Relaxed structures: Co2Sb

One point defect at a time was put into Co2Sb: Sb-on-Co antisite (12-fold site); Sb vacancy; O interstitial. The perfect cell has 24 atoms. Its lattice was held, and the atoms relaxed.

A neutral Sb-on-Co antisite (12-fold site) in Co2Sb (P4/nmm), 24-atom cell, spin-polarized, relaxed in PBEsol (VASP):
{"group": "I-4m2", "cell": {"a": 7.43, "c": 12.007}, "sites": [["Co", "2a", 0, 0, 0], ["Co", "4f", 0, 0.5, 0.0034], ["Co", "8g", 0.2494, 0.2494, 0], ["Co", "8i", 0, 0.2407, 0.3601], ["Co", "8i", 0, 0.2489, 0.8741], ["Sb", "2b", 0, 0, 0.5], ["Sb", "8i", 0, 0.2526, 0.1519], ["Sb", "8i", 0, 0.27, 0.6685]]}

A neutral Sb vacancy in Co2Sb (P4/nmm), 24-atom cell, spin-polarized, relaxed in PBEsol (VASP):
{"group": "I4mm", "cell": {"a": 7.43, "c": 12.007}, "sites": [["Co", "2a", 0, 0, 0.1279], ["Co", "2a", 0, 0, 0.6384], ["Co", "4b", 0, 0.5, 0.1291], ["Co", "8c", 0.2351, 0.2351, 0.3703], ["Co", "8d", 0, 0.2391, 0.5019], ["Co", "8d", 0, 0.2501, 0.995], ["Sb", "2a", 0, 0, 0.8475], ["Sb", "4b", 0, 0.5, 0.3442], ["Sb", "8c", 0.2448, 0.2448, 0.1566]]}

A neutral O interstitial in Co2Sb (P4/nmm), 24-atom cell, spin-polarized, relaxed in PBEsol (VASP):
{"group": "I-4m2", "cell": {"a": 7.43, "c": 12.007}, "sites": [["Co", "2a", 0, 0, 0], ["Co", "2b", 0, 0, 0.5], ["Co", "4f", 0, 0.5, 0.5001], ["Co", "8g", 0.2472, 0.2472, 0], ["Co", "8i", 0, 0.2595, 0.6358], ["Co", "8i", 0, 0.2602, 0.1387], ["O", "2c", 0, 0.5, 0.25], ["Sb", "8i", 0, 0.2284, 0.3537], ["Sb", "8i", 0, 0.2441, 0.8467]]}
